Relaxed structures: CsH2PO4

Shear strain was applied to CsH2PO4 between [001] and [010]. The strain is the decrease of the right angle between them, in hundredths of a radian. Only the atoms relaxed in the strained cells.

CsH2PO4 (P21/m), +1.12% shear strain between [001] and [010], relaxed in PBEsol (VASP):
{"group": "P-1", "cell": {"a": 4.874, "b": 6.26, "c": 7.814, "alpha": 89.36, "beta": 74.93, "gamma": 89.83}, "sites": [["Cs", "2i", 0.2207, 0.2519, 0.7329], ["H", "1d", 0.5, 0, 0], ["H", "1e", 0.5, 0.5, 0], ["H", "2i", 0.1796, 0.7527, 0.6525], ["O", "2i", 0.0122, 0.2469, 0.3837], ["O", "2i", 0.2987, 0.4517, 0.1195], ["O", "2i", 0.3025, 0.0438, 0.1228], ["O", "2i", 0.4652, 0.7505, 0.6703], ["P", "2i", 0.3005, 0.248, 0.2344]]}

CsH2PO4 (P21/m), +2.25% shear strain between [001] and [010], relaxed in PBEsol (VASP):
{"group": "P-1", "cell": {"a": 4.874, "b": 6.26, "c": 7.815, "alpha": 88.71, "beta": 74.93, "gamma": 89.66}, "sites": [["Cs", "2i", 0.2203, 0.2542, 0.7325], ["H", "1d", 0.5, 0, 0], ["H", "1e", 0.5, 0.5, 0], ["H", "2i", 0.1808, 0.7554, 0.6532], ["O", "2i", 0.0111, 0.2433, 0.383], ["O", "2i", 0.2951, 0.4476, 0.1158], ["O", "2i", 0.305, 0.0398, 0.1253], ["O", "2i", 0.4665, 0.7493, 0.6707], ["P", "2i", 0.2996, 0.2454, 0.2339]]}

CsH2PO4 (P21/m), +3.38% shear strain between [001] and [010], relaxed in PBEsol (VASP):
{"group": "P-1", "cell": {"a": 4.874, "b": 6.261, "c": 7.815, "alpha": 88.06, "beta": 74.92, "gamma": 89.5}, "sites": [["Cs", "2i", 0.2197, 0.2557, 0.7327], ["H", "1d", 0.5, 0, 0], ["H", "1e", 0.5, 0.5, 0], ["H", "2i", 0.1795, 0.7584, 0.6528], ["O", "2i", 0.0123, 0.2402, 0.3835], ["O", "2i", 0.2948, 0.4468, 0.1156], ["O", "2i", 0.3064, 0.039, 0.126], ["O", "2i", 0.4652, 0.7516, 0.6708], ["P", "2i", 0.3005, 0.2436, 0.2342]]}
